Relaxed structures: Cr6GaGe

Biaxial strain was applied to Cr6GaGe in the (001) plane. Positive strain is tensile. Indices refer to the conventional cell of the ordered crystal (Pm-3). The atoms and the rest of the lattice relaxed, so that the only stress is the imposed one.

Cr6GaGe (Pm-3), relaxed in PBEsol (GPAW):
{"group": "Pm-3", "cell": {"a": 4.54}, "sites": [["Cr", "6f", 0, 0.5, 0.251], ["Ga", "1a", 0, 0, 0], ["Ge", "1b", 0.5, 0.5, 0.5]]}

Cr6GaGe (Pm-3), -1.2% biaxial strain in the (001) plane, relaxed in r2SCAN (VASP):
{"group": "Pmmm", "cell": {"a": 4.487, "b": 4.487, "c": 4.576}, "sites": [["Cr", "2j", 0.2485, 0, 0.5], ["Cr", "2o", 0.5, 0.2525, 0], ["Cr", "2r", 0, 0.5, 0.2503], ["Ga", "1a", 0, 0, 0], ["Ge", "1h", 0.5, 0.5, 0.5]]}

Cr6GaGe (Pm-3), -1.2% biaxial strain in the (001) plane, relaxed in PBEsol (GPAW):
{"group": "Pmmm", "cell": {"a": 4.485, "b": 4.485, "c": 4.573}, "sites": [["Cr", "2j", 0.2497, 0, 0.5], ["Cr", "2o", 0.5, 0.2523, 0], ["Cr", "2r", 0, 0.5, 0.2509], ["Ga", "1a", 0, 0, 0], ["Ge", "1h", 0.5, 0.5, 0.5]]}

Cr6GaGe (Pm-3), +1.2% biaxial strain in the (001) plane, relaxed in r2SCAN (VASP):
{"group": "Pmmm", "cell": {"a": 4.507, "b": 4.596, "c": 4.596}, "sites": [["Cr", "2j", 0.2507, 0, 0.5], ["Cr", "2o", 0.5, 0.2532, 0], ["Cr", "2r", 0, 0.5, 0.248], ["Ga", "1a", 0, 0, 0], ["Ge", "1h", 0.5, 0.5, 0.5]]}

Cr6GaGe (Pm-3), +1.2% biaxial strain in the (001) plane, relaxed in PBEsol (GPAW):
{"group": "Pmmm", "cell": {"a": 4.508, "b": 4.594, "c": 4.594}, "sites": [["Cr", "2j", 0.2512, 0, 0.5], ["Cr", "2o", 0.5, 0.2528, 0], ["Cr", "2r", 0, 0.5, 0.2496], ["Ga", "1a", 0, 0, 0], ["Ge", "1h", 0.5, 0.5, 0.5]]}

Cr6GaGe (Pm-3), +2.4% biaxial strain in the (001) plane, relaxed in r2SCAN (VASP) (doubtful):
{"group": "Pmmm", "cell": {"a": 4.473, "b": 4.65, "c": 4.65}, "sites": [["Cr", "2j", 0.2511, 0, 0.5], ["Cr", "2o", 0.5, 0.2568, 0], ["Cr", "2r", 0, 0.5, 0.245], ["Ga", "1a", 0, 0, 0], ["Ge", "1h", 0.5, 0.5, 0.5]]}

Cr6GaGe (Pm-3), +2.4% biaxial strain in the (001) plane, relaxed in PBEsol (GPAW):
{"group": "Pmmm", "cell": {"a": 4.477, "b": 4.649, "c": 4.649}, "sites": [["Cr", "2j", 0.2514, 0, 0.5], ["Cr", "2o", 0.5, 0.255, 0], ["Cr", "2r", 0, 0.5, 0.2478], ["Ga", "1a", 0, 0, 0], ["Ge", "1h", 0.5, 0.5, 0.5]]}

Cr6GaGe (Pm-3), +2.4% biaxial strain in the (001) plane, other dimensions held, relaxed in r2SCAN (VASP):
{"group": "Pmmm", "cell": {"a": 4.541, "b": 4.65, "c": 4.65}, "sites": [["Cr", "2j", 0.2512, 0, 0.5], ["Cr", "2o", 0.5, 0.2552, 0], ["Cr", "2r", 0, 0.5, 0.2468], ["Ga", "1a", 0, 0, 0], ["Ge", "1h", 0.5, 0.5, 0.5]]}

Cr6GaGe (Pm-3), +2.4% biaxial strain in the (001) plane, other dimensions held, relaxed in PBEsol (GPAW):
{"group": "Pmmm", "cell": {"a": 4.54, "b": 4.649, "c": 4.649}, "sites": [["Cr", "2j", 0.2515, 0, 0.5], ["Cr", "2o", 0.5, 0.2538, 0], ["Cr", "2r", 0, 0.5, 0.2492], ["Ga", "1a", 0, 0, 0], ["Ge", "1h", 0.5, 0.5, 0.5]]}
